Relaxed structures: MgGa2SnAs4

In MgGa2SnAs4, a fraction x of the Ga atoms was replaced by Al. Every composition used one cell of 8 atoms with 2 of these sites, and the atoms and the lattice relaxed.

MgGa2SnAs4 (I-42m), relaxed in PBEsol (GPAW):
{"group": "I-42m", "cell": {"a": 5.849, "c": 11.774}, "sites": [["As", "8i", 0.2473, 0.2473, 0.8672], ["Ga", "4d", 0, 0.5, 0.25], ["Mg", "2a", 0, 0, 0], ["Sn", "2b", 0, 0, 0.5]]}

MgGa2SnAs4 (I-42m), relaxed in B1WC (VASP):
{"group": "I-42m", "cell": {"a": 5.801, "c": 11.686}, "sites": [["As", "8i", 0.2477, 0.2477, 0.8666], ["Ga", "4d", 0, 0.5, 0.25], ["Mg", "2a", 0, 0, 0], ["Sn", "2b", 0, 0, 0.5]]}

MgAlGaSnAs4 (I-4), relaxed in PBEsol (GPAW):
{"group": "I-4", "cell": {"a": 5.85, "c": 11.744}, "sites": [["Al", "2d", 0, 0.5, 0.75], ["As", "8g", 0.2471, 0.2482, 0.8668], ["Ga", "2c", 0, 0.5, 0.25], ["Mg", "2a", 0, 0, 0], ["Sn", "2b", 0, 0, 0.5]]}

MgAlGaSnAs4 (I-4), relaxed in r2SCAN (VASP):
{"group": "I-4", "cell": {"a": 5.845, "c": 11.745}, "sites": [["Al", "2d", 0, 0.5, 0.75], ["As", "8g", 0.2471, 0.2478, 0.8665], ["Ga", "2c", 0, 0.5, 0.25], ["Mg", "2a", 0, 0, 0], ["Sn", "2b", 0, 0, 0.5]]}

MgAlGaSnAs4 (I-4), relaxed in B1WC (VASP):
{"group": "I-4", "cell": {"a": 5.811, "c": 11.662}, "sites": [["Al", "2d", 0, 0.5, 0.75], ["As", "8g", 0.248, 0.7515, 0.1336], ["Ga", "2c", 0, 0.5, 0.25], ["Mg", "2a", 0, 0, 0], ["Sn", "2b", 0, 0, 0.5]]}
